Relaxed structures: TiSi

The outermost plane of Ti on both faces of a (010) film of TiSi was replaced by Nb, Hf or Ta. The film has 8 atoms in its cell. They relaxed, at the in-plane lattice that an earlier step gave it.

A (010) film of TiSi, about 8 Å thick, relaxed in PBEsol (VASP):
8
Lattice="3.6147 0 0 0 3.7829 0 0 0 19.1533" pbc="T T F"
Ti 1.807 0 6.497
Si 0 1.891 6.602
Ti 0 0 8.542
Si 1.807 1.891 8.521
Ti 1.807 0 10.611
Si 0 1.891 10.632
Si 1.807 1.891 12.551
Ti 0 0 12.656

A (010) film of TiSi, about 8 Å thick, with Nb for the outermost Ti, relaxed in PBEsol (VASP):
8
Lattice="3.6147 0 0 0 3.7829 0 0 0 19.1584" pbc="T T F"
Nb 1.807 0 6.388
Si 0 1.891 6.514
Ti 0 0 8.482
Si 1.807 1.891 8.519
Si 0 1.891 10.639
Ti 1.807 0 10.676
Si 1.807 1.891 12.644
Nb 0 0 12.771

A (010) film of TiSi, about 8 Å thick, with Hf for the outermost Ti, relaxed in PBEsol (VASP):
8
Lattice="3.6147 0 0 0 3.7829 0 0 0 19.1584" pbc="T T F"
Hf 1.807 0 6.218
Si 0 1.891 6.482
Ti 0 0 8.458
Si 1.807 1.891 8.529
Si 0 1.891 10.629
Ti 1.807 0 10.701
Si 1.807 1.891 12.676
Hf 0 0 12.941

A (010) film of TiSi, about 8 Å thick, with Ta for the outermost Ti, relaxed in PBEsol (VASP):
8
Lattice="3.6147 0 0 0 3.7829 0 0 0 19.1584" pbc="T T F"
Ta 1.807 0 6.373
Si 0 1.891 6.451
Ti 0 0 8.441
Si 1.807 1.891 8.558
Si 0 1.891 10.6
Ti 1.807 0 10.718
Si 1.807 1.891 12.707
Ta 0 0 12.786
